Relaxed structures: Ca3Mg3Zn2

In Ca3Mg3Zn2, every Zn atom was replaced by Ga or In. Each began in the structure of Ca3Mg3Zn2, and the atoms and the lattice relaxed within its symmetry.

Ca3Mg3Zn2 (P-62m), relaxed in PBEsol:
{"group": "P-62m", "cell": {"a": 7.695, "c": 4.079}, "sites": [["Ca", "3f", 0, 0.4102, 0], ["Mg", "3g", 0, 0.7618, 0.5], ["Zn", "2d", "1/3", "2/3", 0.5]]}

Ca3Mg3Ga2 (P-62m), relaxed in PBEsol:
{"group": "P-62m", "cell": {"a": 7.771, "c": 3.983}, "sites": [["Ca", "3f", 0, 0.4119, 0], ["Ga", "2d", "1/3", "2/3", 0.5], ["Mg", "3g", 0, 0.762, 0.5]]}

Ca3Mg3In2 (P-62m), relaxed in PBEsol:
{"group": "P-62m", "cell": {"a": 8.009, "c": 4.102}, "sites": [["Ca", "3f", 0, 0.4048, 0], ["In", "2d", "1/3", "2/3", 0.5], ["Mg", "3g", 0, 0.7652, 0.5]]}
